Relaxed structures: BeO

Biaxial strain was applied to BeO in the (001) plane. Positive strain is tensile. The atoms and the rest of the lattice relaxed, so that the only stress is the imposed one.

BeO (F-43m), relaxed in WC (GPAW):
{"group": "F-43m", "cell": {"a": 3.824}, "sites": [["Be", "4a", 0, 0, 0], ["O", "4d", 0.25, 0.25, 0.75]]}

BeO (F-43m), -3% biaxial strain in the (001) plane, relaxed in r2SCAN (VASP):
{"group": "I-4m2", "cell": {"a": 2.607, "c": 3.894}, "sites": [["Be", "2a", 0, 0, 0], ["O", "2d", 0, 0.5, 0.75]]}

BeO (F-43m), -3% biaxial strain in the (001) plane, relaxed in PBEsol (VASP):
{"group": "I-4m2", "cell": {"a": 2.609, "c": 3.901}, "sites": [["Be", "2a", 0, 0, 0], ["O", "2d", 0, 0.5, 0.75]]}

BeO (F-43m), -3% biaxial strain in the (001) plane, relaxed in WC (GPAW):
{"group": "I-4m2", "cell": {"a": 2.623, "c": 3.924}, "sites": [["Be", "2a", 0, 0, 0], ["O", "2d", 0, 0.5, 0.75]]}

BeO (F-43m), -1.5% biaxial strain in the (001) plane, relaxed in r2SCAN (VASP):
{"group": "I-4m2", "cell": {"a": 2.648, "c": 3.849}, "sites": [["Be", "2a", 0, 0, 0], ["O", "2d", 0, 0.5, 0.75]]}

BeO (F-43m), -1.5% biaxial strain in the (001) plane, relaxed in PBEsol (VASP):
{"group": "I-4m2", "cell": {"a": 2.649, "c": 3.853}, "sites": [["Be", "2a", 0, 0, 0], ["O", "2d", 0, 0.5, 0.75]]}

BeO (F-43m), -1.5% biaxial strain in the (001) plane, relaxed in WC (GPAW):
{"group": "I-4m2", "cell": {"a": 2.663, "c": 3.875}, "sites": [["Be", "2a", 0, 0, 0], ["O", "2d", 0, 0.5, 0.75]]}

BeO (F-43m), +1.5% biaxial strain in the (001) plane, relaxed in r2SCAN (VASP):
{"group": "I-4m2", "cell": {"a": 2.728, "c": 3.751}, "sites": [["Be", "2a", 0, 0, 0], ["O", "2d", 0, 0.5, 0.75]]}

BeO (F-43m), +1.5% biaxial strain in the (001) plane, relaxed in PBEsol (VASP):
{"group": "I-4m2", "cell": {"a": 2.73, "c": 3.751}, "sites": [["Be", "2a", 0, 0, 0], ["O", "2c", 0, 0.5, 0.25]]}

BeO (F-43m), +1.5% biaxial strain in the (001) plane, relaxed in WC (GPAW):
{"group": "I-4m2", "cell": {"a": 2.744, "c": 3.769}, "sites": [["Be", "2a", 0, 0, 0], ["O", "2c", 0, 0.5, 0.25]]}

BeO (F-43m), +3% biaxial strain in the (001) plane, relaxed in r2SCAN (VASP):
{"group": "I-4m2", "cell": {"a": 2.769, "c": 3.699}, "sites": [["Be", "2a", 0, 0, 0], ["O", "2c", 0, 0.5, 0.25]]}

BeO (F-43m), +3% biaxial strain in the (001) plane, relaxed in PBEsol (VASP):
{"group": "I-4m2", "cell": {"a": 2.77, "c": 3.695}, "sites": [["Be", "2a", 0, 0, 0], ["O", "2d", 0, 0.5, 0.75]]}

BeO (F-43m), +3% biaxial strain in the (001) plane, relaxed in WC (GPAW):
{"group": "I-4m2", "cell": {"a": 2.785, "c": 3.712}, "sites": [["Be", "2a", 0, 0, 0], ["O", "2d", 0, 0.5, 0.75]]}

BeO (F-43m), +3% biaxial strain in the (001) plane, other dimensions held, relaxed in r2SCAN (VASP):
{"group": "I-4m2", "cell": {"a": 2.769, "c": 3.801}, "sites": [["Be", "2a", 0, 0, 0], ["O", "2c", 0, 0.5, 0.25]]}

BeO (F-43m), +3% biaxial strain in the (001) plane, other dimensions held, relaxed in PBEsol (VASP):
{"group": "I-4m2", "cell": {"a": 2.77, "c": 3.803}, "sites": [["Be", "2a", 0, 0, 0], ["O", "2d", 0, 0.5, 0.75]]}

BeO (F-43m), +3% biaxial strain in the (001) plane, other dimensions held, relaxed in WC (GPAW):
{"group": "I-4m2", "cell": {"a": 2.785, "c": 3.824}, "sites": [["Be", "2a", 0, 0, 0], ["O", "2d", 0, 0.5, 0.75]]}
